Relaxed structures: TaNO

In TaNO, a fraction x of the Ta atoms was replaced by Nb. Every composition used one cell of 12 atoms with 4 of these sites, and the atoms and the lattice relaxed.

TaNO (C2/m), relaxed in BLYP (SIESTA):
{"group": "C2/m", "cell": {"a": 13.319, "b": 3.907, "c": 6.844, "beta": 107.68}, "sites": [["N", "4i", 0.0536, 0, 0.8627], ["N", "4i", 0.242, 0.5, 0.8518], ["O", "4i", 0.1324, 0.5, 0.2122], ["O", "4i", 0.1393, 0, 0.5084], ["Ta", "4i", 0.1024, 0, 0.2118], ["Ta", "4i", 0.1864, 0, 0.8061]]}

NbNO (C2/m), relaxed in BLYP (SIESTA):
{"group": "C2/m", "cell": {"a": 13.331, "b": 3.914, "c": 6.9, "beta": 107.73}, "sites": [["N", "4i", 0.0521, 0, 0.8596], ["N", "4i", 0.2426, 0.5, 0.8531], ["Nb", "4i", 0.105, 0, 0.2198], ["Nb", "4i", 0.1847, 0, 0.8114], ["O", "4i", 0.1298, 0.5, 0.2101], ["O", "4i", 0.1414, 0, 0.5106]]}
